Computed properties of Nb2InO6 (C2/m)

The starting structure is a calculated one from the Alexandria database (agm003504766).

VASP relaxed the cell in r2SCAN, with PBE PAW potentials (O, Nb_sv, In_d), a 520 eV cutoff, Gaussian smearing of 0.1 eV. That geometry also served for the hybrid HSE06 (VASP). A copy was also relaxed with the machine-learned potential SevenNet-0.

Computing times, on virtual CPUs of a shared Intel Xeon server
Method | k-points | One run
r2SCAN (VASP) | 10×10×5 | not given
r2SCAN (GPAW) | 10×10×5 | 14 min on 8 CPUs
OFR2 (VASP) | 10×10×5 | not given
HSE06 (VASP) | 10×10×6 | not given
SevenNet-0 | n/a | under 1 s on 1 CPU
One run is the wall time to compute the 9-atom cell from scratch, at fixed geometry with those k-points, plus any analysis of its bands, orbitals and charges, which differs between methods. HSE06 (VASP) takes its exact exchange from every second k-point along each axis.

A machine-learned potential finds that this structure, once disturbed, distorts and gains at least 43 meV per atom. HSE06 tends to make a metal's bands too wide and its moments too large, so a GGA is often nearer to measurement. The density of states is a broadened average over interpolated bands, and can be 20% or more from the value at the Fermi level itself.

Property | Method and value
Formation energy (eV/atom) | r2SCAN gives −2.559, SevenNet-0 gives −2.261
Volume per atom (Å³) | r2SCAN gives 13.52, SevenNet-0 gives 14.42
Bulk modulus (GPa) | SevenNet-0 gives 53
Density of states at E_F (states/eV per atom) | r2SCAN gives 0.34, HSE06 gives 0.23

It has no band gap in r2SCAN, and the states at the Fermi level are mainly Nb d and In s. It has none in HSE06 either.

At 0 K, SevenNet-0 finds it unstable, with imaginary vibration in a supercell of 72 atoms (down to 249i cm⁻¹).

The crystal is monoclinic (C2/m). Its primitive cell in fractional coordinates:
a, b, c = 5.364, 5.364, 7.116 Å; α, β, γ = 114.59°, 114.59°, 41.59°
O 0.0181 0.0181 0.6926
O 0.9819 0.9819 0.3074
O 0.2963 0.2963 0.427
O 0.7037 0.7037 0.573
O 0.3436 0.3436 0.8877
O 0.6564 0.6564 0.1123
Nb 0.1789 0.1789 0.6277
Nb 0.8211 0.8211 0.3723
In 0 0 0